Computed properties of ZnZrI6 (R3)

The starting structure is that of BiI3 (R-3), with Bi replaced by equal parts of Zn and Zr in one ordered arrangement.

PBE+D3(BJ): plane-wave DFT (VASP), gave the structure
HSE06@PBE: hybrid DFT (GPAW), at the PBE+D3(BJ) geometry
PET-OMat-S+D3(BJ): machine-learned potential, relaxed for itself

Computing times, on virtual CPUs of a shared server
Method | k-points | One run
PBE+D3(BJ) (VASP) | 4×4×4 | not given
GLLB-SC (GPAW) | 4×4×4 | 81 s on 2 CPUs
HSE06@PBE (GPAW) | 2×2×2 | 82 s on 2 CPUs
PET-OMat-S+D3(BJ) | n/a | under 1 s on 1 CPU
One run is the wall time to compute the 8-atom cell from scratch, at fixed geometry with those k-points, plus any analysis of its bands, orbitals and charges, which differs between methods.

Spin-orbit coupling is left out of the properties listed below, though the crystal holds I. The formation energy's elemental references include the I2 molecule.

data_ZnZrI6
_symmetry_space_group_name_H-M 'R3'
_symmetry_Int_Tables_number 146
_cell_length_a 7.075
_cell_length_b 7.075
_cell_length_c 20.076
_cell_angle_alpha 90
_cell_angle_beta 90
_cell_angle_gamma 120
loop_
_atom_site_label
_atom_site_fract_x
_atom_site_fract_y
_atom_site_fract_z
Zn1 0 0 0.3341
Zr1 0 0 0.666
I1 0.0005 0.3443 0.0825
I2 0.3218 0.3307 0.2508

Zr has 6 I at 2.86 Å; Zn has 6 I at 2.84 to 2.85 Å.

Property | Method and value
Band gap (eV) | PBE+D3(BJ) gives 1.38, HSE06@PBE gives 2.45
Formation energy (eV/atom) | PBE+D3(BJ) gives −1.063, PET-OMat-S+D3(BJ) gives −1.066
Volume per atom (Å³) | PBE+D3(BJ) gives 36.26, PET-OMat-S+D3(BJ) gives 36.44
Bulk modulus (GPa) | PET-OMat-S+D3(BJ) gives 13
Harmonic-mean electron mass (m_e) | PBE+D3(BJ) gives 0.635
Harmonic-mean hole mass (m_e) | PBE+D3(BJ) gives 0.65

In PBE+D3(BJ) the gap is indirect; the valence edge is mainly I p; the conduction edge is mainly Zr d.

At 0 K, PBE+D3(BJ) finds no imaginary vibration at the zone centre.